Relaxed structures: Co2AgAl4

Films of Co2AgAl4 with (11-20) faces were cut to different thicknesses. Each has the bulk's composition, and bare surfaces. Indices refer to the conventional cell of the ordered crystal (R-3m). The in-plane lattice was held at the bulk's, and all atoms relaxed.

The (11-20) surface of Co2AgAl4 (R-3m), 4.2 Å film, spin-polarized, relaxed in PBEsol:
21
Lattice="14.4451 -0.0004 0 -0.5359 4.7898 0 0 0 15.7825" pbc="T T F"
Ag 7.223 0 6.372
Al 13.164 0.524 6.447
Al 0.745 4.265 6.447
Al 4.73 1.372 6.486
Al 9.179 3.417 6.486
Co 11.145 1.935 6.817
Co 2.764 2.855 6.817
Co 3.01 0.4 7.891
Al 9.237 0.889 7.891
Al 0.923 1.725 7.891
Ag 6.955 2.395 7.891
Al 12.986 3.064 7.891
Al 4.672 3.901 7.891
Co 10.899 4.389 7.891
Co 11.145 1.935 8.966
Co 2.764 2.855 8.966
Al 13.164 0.524 9.336
Al 4.73 1.372 9.297
Al 9.179 3.417 9.297
Al 0.745 4.265 9.336
Ag 7.223 0 9.411

The (11-20) surface of Co2AgAl4 (R-3m), 5.6 Å film, spin-polarized, relaxed in PBEsol:
28
Lattice="14.4451 -0.0004 0 -0.5359 4.7898 0 0 0 17.1738" pbc="T T F"
Ag 7.223 0 6.355
Al 13.162 0.624 6.472
Al 4.669 1.498 6.484
Al 9.24 3.291 6.484
Al 0.747 4.166 6.472
Co 11.168 1.926 7.011
Co 2.741 2.863 7.011
Ag 6.955 2.395 7.682
Co 3.019 0.409 7.851
Al 9.285 0.821 7.85
Al 0.931 1.673 7.861
Al 12.978 3.117 7.861
Al 4.624 3.968 7.85
Co 10.89 4.38 7.851
Al 13.246 0.722 9.312
Al 4.892 1.573 9.324
Co 11.158 1.985 9.322
Co 2.751 2.804 9.322
Al 9.017 3.216 9.324
Al 0.663 4.068 9.312
Ag 7.223 0 9.492
Co 3.009 0.468 10.163
Co 10.9 4.321 10.163
Al 9.508 0.897 10.69
Al 1.015 1.771 10.702
Al 12.894 3.019 10.702
Al 4.401 3.893 10.69
Ag 6.955 2.395 10.819

The (11-20) surface of Co2AgAl4 (R-3m), 7.0 Å film, spin-polarized, relaxed in PBEsol:
35
Lattice="14.4451 -0.0004 0 -0.5359 4.7898 0 0 0 18.5651" pbc="T T F"
Ag 7.223 0 6.32
Al 13.135 0.632 6.506
Al 4.691 1.394 6.464
Al 9.218 3.395 6.464
Al 0.774 4.157 6.506
Co 11.163 2 6.96
Co 2.747 2.79 6.96
Ag 6.955 2.395 7.674
Al 9.295 0.909 7.833
Al 4.615 3.88 7.833
Co 3.021 0.372 7.902
Al 0.923 1.66 7.871
Al 12.986 3.13 7.871
Co 10.888 4.417 7.902
Ag 7.223 0 9.283
Al 13.139 0.686 9.283
Al 4.777 1.414 9.283
Co 11.143 2.031 9.283
Co 2.767 2.758 9.283
Al 9.132 3.375 9.283
Al 0.77 4.104 9.283
Co 3.021 0.372 10.663
Al 9.295 0.909 10.732
Al 0.923 1.66 10.694
Al 12.986 3.13 10.694
Al 4.615 3.88 10.732
Co 10.888 4.417 10.663
Ag 6.955 2.395 10.891
Co 11.163 2 11.605
Co 2.747 2.79 11.605
Al 13.135 0.632 12.059
Al 4.691 1.394 12.101
Al 9.218 3.395 12.101
Al 0.774 4.157 12.059
Ag 7.223 0 12.245
